Relaxed structures: AuInSb

In AuInSb, every Au atom was replaced by Cu or Pd. Each began in the structure of AuInSb, and the atoms and the lattice relaxed within its symmetry.

AuInSb (P3m1), relaxed in PBEsol (our DFT code):
{"group": "P3m1", "cell": {"a": 4.231, "c": 4.68}, "sites": [["Au", "1a", 0, 0, 0.0088], ["In", "1b", "1/3", "2/3", 0.3066], ["Sb", "1c", "2/3", "1/3", 0.7307]]}

AuInSb (P3m1), relaxed in OFR2 (VASP) (doubtful: it relaxed to a cell whose proportions differ from the given one's by over 8%):
{"group": "P3m1", "cell": {"a": 4.045, "c": 5.1}, "sites": [["Au", "1a", 0, 0, 0.0119], ["In", "1b", "1/3", "2/3", 0.3132], ["Sb", "1c", "2/3", "1/3", 0.7211]]}

CuInSb (P3m1), relaxed in PBEsol (our DFT code):
{"group": "P3m1", "cell": {"a": 4.164, "c": 4.374}, "sites": [["Cu", "1a", 0, 0, 0.9879], ["In", "1b", "1/3", "2/3", 0.2912], ["Sb", "1c", "2/3", "1/3", 0.767]]}

CuInSb (P3m1), relaxed in OFR2 (VASP):
{"group": "P3m1", "cell": {"a": 4.166, "c": 4.393}, "sites": [["Cu", "1a", 0, 0, 0.9869], ["In", "1b", "1/3", "2/3", 0.2915], ["Sb", "1c", "2/3", "1/3", 0.7677]]}

PdInSb (P3m1), unstable to distortion according to a learned potential, relaxed in PBEsol (our DFT code):
{"group": "P3m1", "cell": {"a": 3.492, "c": 6.12}, "sites": [["In", "1b", "1/3", "2/3", 0.3149], ["Pd", "1a", 0, 0, 0.0094], ["Sb", "1c", "2/3", "1/3", 0.7218]]}

PdInSb (P3m1), unstable to distortion according to a learned potential, relaxed in OFR2 (VASP):
{"group": "P3m1", "cell": {"a": 3.548, "c": 6.016}, "sites": [["In", "1b", "1/3", "2/3", 0.3136], ["Pd", "1a", 0, 0, 0.0082], ["Sb", "1c", "2/3", "1/3", 0.7243]]}

CuInSb (P3m1), held on the lattice of AuInSb, relaxed in r2SCAN (our DFT code):
{"group": "P3m1", "cell": {"a": 4.252, "c": 4.75}, "sites": [["Cu", "1a", 0, 0, 0.9753], ["In", "1b", "1/3", "2/3", 0.2749], ["Sb", "1c", "2/3", "1/3", 0.7959]]}

CuInSb (P3m1), held on the lattice of AuInSb, relaxed in PBEsol (our DFT code):
{"group": "P3m1", "cell": {"a": 4.231, "c": 4.68}, "sites": [["Cu", "1a", 0, 0, 0.9774], ["In", "1b", "1/3", "2/3", 0.2814], ["Sb", "1c", "2/3", "1/3", 0.7873]]}

CuInSb (P3m1), held on the lattice of AuInSb, relaxed in OFR2 (VASP) (doubtful: it relaxed to a cell whose proportions differ from the given one's by over 8%):
{"group": "P3m1", "cell": {"a": 4.044, "c": 5.1}, "sites": [["Cu", "1a", 0, 0, 0.9904], ["In", "1b", "1/3", "2/3", 0.2802], ["Sb", "1c", "2/3", "1/3", 0.7755]]}
